Crystal record: Sn5SiC2 (R3m)

Sn5SiC2 was derived from Ge5SiC2 (R3m; itself made from Ge by substitution) by replacing Ge by Sn.

We optimised the atoms and lattice with plane-wave r2SCAN, keeping the symmetry. For comparison we relaxed it with the hybrid HSE06 and PBEsol.

Computing times, on virtual CPUs of a shared AMD EPYC server
Method | k-points | One run
r2SCAN | 10×10×10 | 3 min on 1 CPU
PBEsol | 10×10×10 | 87 s on 1 CPU
r2SCAN+rVV10 | 10×10×10 | 2.4 min on 1 CPU
HSE06 | 8×8×8 | 2 min on 12 CPUs
One run is the wall time to compute the 8-atom cell from scratch, at fixed geometry with those k-points, plus any analysis of its bands, orbitals and charges, which differs between methods.

An atom moved by 0.9 Å as the cell relaxed, so its bonds may not be those that it was built with. The cell's proportions changed by 35% as it relaxed. A machine-learned potential finds that this structure, once disturbed, distorts and gains at least 72 meV per atom. The formation energy's elemental references include diamond-cubic C. HSE06 tends to make a metal's bands too wide and its moments too large, so a GGA is often nearer to measurement. The density of states is a broadened average over interpolated bands, and can be 20% or more from the value at the Fermi level itself.

data_Sn5SiC2
_symmetry_space_group_name_H-M 'R3m'
_symmetry_Int_Tables_number 160
_cell_length_a 3.584
_cell_length_b 3.584
_cell_length_c 49.11
_cell_angle_alpha 90
_cell_angle_beta 90
_cell_angle_gamma 120
loop_
_atom_site_label
_atom_site_fract_x
_atom_site_fract_y
_atom_site_fract_z
C1 0 0 0.6706
C2 0 0 0.9444
Si1 0 0 0.5074
Sn1 0 0 0.9899
Sn2 0 0 0.7162
Sn3 0 0 0.4533
Sn4 0 0 0.2048
Sn5 0 0 0.2634

Property | r2SCAN | HSE06 | PBEsol
Formation energy (eV/atom) | 0.621 | 0.662 | 0.580
Volume per atom (Å³) | 22.76 | 22.04 | 21.94
Density of states at E_F (states/eV per atom) | 0.19 | 0.17 | 0.23
Highest phonon at Γ (cm⁻¹) | 582 | n/a | 573

It has no band gap in r2SCAN, and the states at the Fermi level are mainly Sn p. It has none in HSE06 either.

At 0 K, r2SCAN finds no imaginary vibration at the zone centre, though the machine-learned potential PET-OMat-S finds almost no stiffness against one strain. In r2SCAN it is unstable against its elements.